Relaxed structures: Sb2Se2Te

One point defect at a time was put into a sheet of Sb2Se2Te: Se vacancy; Sb-on-Se antisite; Sb vacancy. The perfect cell has 35 atoms. Its lattice was held, and the atoms relaxed.

A sheet of Sb2Se2Te, relaxed in PBEsol (VASP):
35
Lattice="-2.0375 10.5872 0 -8.15 -7.0581 0 0 0 20.1296" pbc="T T F"
Se -8.15 -4.705 6.503
Se -6.113 -1.176 6.503
Se -2.038 -1.176 6.503
Se -8.15 2.353 6.503
Se -4.075 2.353 6.503
Se -6.113 5.882 6.503
Se -2.038 5.882 6.503
Sb -8.15 -2.353 8.006
Sb -4.075 -2.353 8.006
Sb -6.113 1.176 8.006
Sb -2.038 1.176 8.006
Sb -8.15 4.705 8.006
Sb -4.075 4.705 8.006
Sb -2.038 8.234 8.006
Te -6.113 -3.529 10.065
Te -8.15 0 10.065
Te -4.075 0 10.065
Te 0 0 10.065
Te -6.113 3.529 10.065
Te -2.038 3.529 10.065
Te -4.075 7.058 10.065
Sb -8.15 -4.705 12.124
Sb -6.113 -1.176 12.124
Sb -2.038 -1.176 12.124
Sb -8.15 2.353 12.124
Sb -4.075 2.353 12.124
Sb -6.113 5.882 12.124
Sb -2.038 5.882 12.124
Se -8.15 -2.353 13.627
Se -4.075 -2.353 13.627
Se -6.113 1.176 13.627
Se -2.038 1.176 13.627
Se -8.15 4.705 13.627
Se -4.075 4.705 13.627
Se -2.038 8.234 13.627

A neutral Se vacancy in a sheet of Sb2Se2Te, 35-atom cell, relaxed in PBEsol (VASP):
34
Lattice="-2.0375 10.5872 0 -8.15 -7.0581 0 0 0 20.1296" pbc="T T F"
Se -8.176 -4.723 6.515
Se -2.091 -1.215 6.512
Se -6.119 -1.111 6.512
Se -8.122 2.339 6.515
Se -4.015 2.325 6.512
Se -6.114 5.913 6.515
Se -2.038 5.882 6.542
Sb -8.15 4.705 7.947
Sb -4.094 -2.36 8.006
Sb -8.135 -2.303 8.048
Sb -6.11 1.197 8.006
Sb -2.021 1.164 8.006
Sb -4.04 4.667 8.048
Sb -2.088 8.223 8.048
Te -6.13 -3.541 10.061
Te -8.147 0.029 10.089
Te -4.075 0 10.089
Te -10.169 3.52 10.061
Te -2.014 3.511 10.089
Te -6.114 3.55 10.061
Te -4.102 7.046 10.089
Sb -8.071 -4.759 12.135
Sb -6.101 -1.202 12.114
Sb -2.021 -1.154 12.114
Sb -8.143 2.448 12.135
Sb -4.103 2.356 12.114
Sb -6.199 5.84 12.135
Sb -2.038 5.882 12.108
Se -8.162 -2.416 13.582
Se -4.073 -2.391 13.586
Se -6.146 1.194 13.586
Se -2.005 1.197 13.586
Se -4.124 4.747 13.582
Se -1.977 8.256 13.582

A neutral Sb-on-Se antisite in a sheet of Sb2Se2Te, 35-atom cell, relaxed in PBEsol (VASP):
35
Lattice="-2.0375 10.5872 0 -8.15 -7.0581 0 0 0 20.1296" pbc="T T F"
Se -8.162 -4.772 6.478
Se -2.07 -1.235 6.481
Se -6.147 -1.118 6.481
Se -8.087 2.376 6.478
Se -4.007 2.354 6.481
Se -6.164 5.925 6.478
Se -2.038 5.882 6.543
Sb -8.15 4.705 7.925
Sb -4.128 -2.369 7.958
Sb -1.997 1.139 7.958
Sb -6.1 1.23 7.958
Sb -8.138 -2.297 8.057
Sb -4.033 4.667 8.057
Sb -2.092 8.217 8.057
Te -8.12 0.009 10.002
Te -2.045 3.498 10.002
Te -4.098 7.08 10.002
Te -6.112 -3.566 10.083
Te -4.075 0 10.086
Te -10.155 3.548 10.083
Te -6.145 3.547 10.083
Sb -2.038 5.882 12.03
Sb -6.1 -1.205 12.058
Sb -2.019 -1.151 12.058
Sb -4.106 2.356 12.058
Sb -8.121 -4.725 12.234
Sb -8.147 2.387 12.234
Sb -6.144 5.867 12.234
Se -8.201 -2.348 13.595
Se -4.093 -2.329 13.607
Se -2.049 1.149 13.607
Se -6.083 1.181 13.607
Se -4.046 4.748 13.595
Se -2.015 8.188 13.595
Sb -8.15 4.705 14.022

A neutral Sb vacancy in a sheet of Sb2Se2Te, 35-atom cell, relaxed in PBEsol (VASP):
34
Lattice="-2.0375 10.5872 0 -8.15 -7.0581 0 0 0 20.1296" pbc="T T F"
Se -8.15 -4.705 6.495
Se -6.086 -1.195 6.495
Se -8.179 2.339 6.495
Se -4.073 2.385 6.495
Se -2.069 -1.216 6.575
Se -6.063 5.874 6.575
Se -2.056 5.929 6.575
Sb -6.113 1.176 7.945
Sb -8.154 -2.328 7.986
Sb -2.057 1.161 7.986
Sb -8.127 4.696 7.986
Sb -4.169 -2.466 8.159
Sb -3.93 4.68 8.159
Sb -2.088 8.372 8.159
Te -8.119 0.005 9.997
Te -4.095 0.025 9.997
Te -6.124 3.5 9.997
Te -4.075 7.058 10.012
Te -8.167 -6.919 10.06
Te -6.224 -3.613 10.06
Te -1.909 3.475 10.06
Sb -6.197 -1.209 12.129
Sb -2.085 -1.099 12.132
Sb -4.004 2.296 12.129
Sb -8.137 2.442 12.129
Sb -6.156 5.802 12.132
Sb -1.946 5.884 12.132
Se -6.113 1.176 13.539
Se -4.129 -2.44 13.578
Se -8.163 -2.159 13.603
Se -2.199 1.069 13.603
Se -7.976 4.62 13.603
Se -3.973 4.702 13.578
Se -2.086 8.325 13.578
